Relaxed structures: BaTiO3

A uniaxial stress strained BaTiO3 along [0001]. Positive strain is tensile. The atoms and the rest of the lattice relaxed, so that the only stress is the imposed one.

BaTiO3 (R3m), -2% uniaxial strain along [0001], relaxed in PBE (VASP):
{"group": "R3m", "cell": {"a": 5.76, "c": 6.955}, "sites": [["Ba", "3a", 0, 0, 0.9987], ["O", "9b", 0.0074, 0.5037, 0.0152], ["Ti", "3a", 0, 0, 0.4846]]}

BaTiO3 (R3m), -1% uniaxial strain along [0001], relaxed in PBE (VASP):
{"group": "R3m", "cell": {"a": 5.754, "c": 7.026}, "sites": [["Ba", "3a", 0, 0, 0.998], ["O", "9b", 0.0075, 0.5038, 0.0159], ["Ti", "3a", 0, 0, 0.4832]]}

BaTiO3 (R3m), +1% uniaxial strain along [0001], relaxed in PBE (VASP):
{"group": "R3m", "cell": {"a": 5.744, "c": 7.168}, "sites": [["Ba", "3a", 0, 0, 0.0039], ["O", "9b", 0.1706, 0.3412, 0.3159], ["Ti", "3a", 0, 0, 0.5194]]}

BaTiO3 (R3m), +2% uniaxial strain along [0001], relaxed in PBE (VASP):
{"group": "R3m", "cell": {"a": 5.74, "c": 7.239}, "sites": [["Ba", "3a", 0, 0, 0.005], ["O", "9b", 0.1706, 0.3413, 0.3151], ["Ti", "3a", 0, 0, 0.5207]]}

BaTiO3 (R3m), +2% uniaxial strain along [0001], other dimensions held, relaxed in PBE (VASP):
{"group": "R3m", "cell": {"a": 5.748, "c": 7.239}, "sites": [["Ba", "3a", 0, 0, 0.0052], ["O", "9b", 0.1708, 0.3415, 0.315], ["Ti", "3a", 0, 0, 0.521]]}
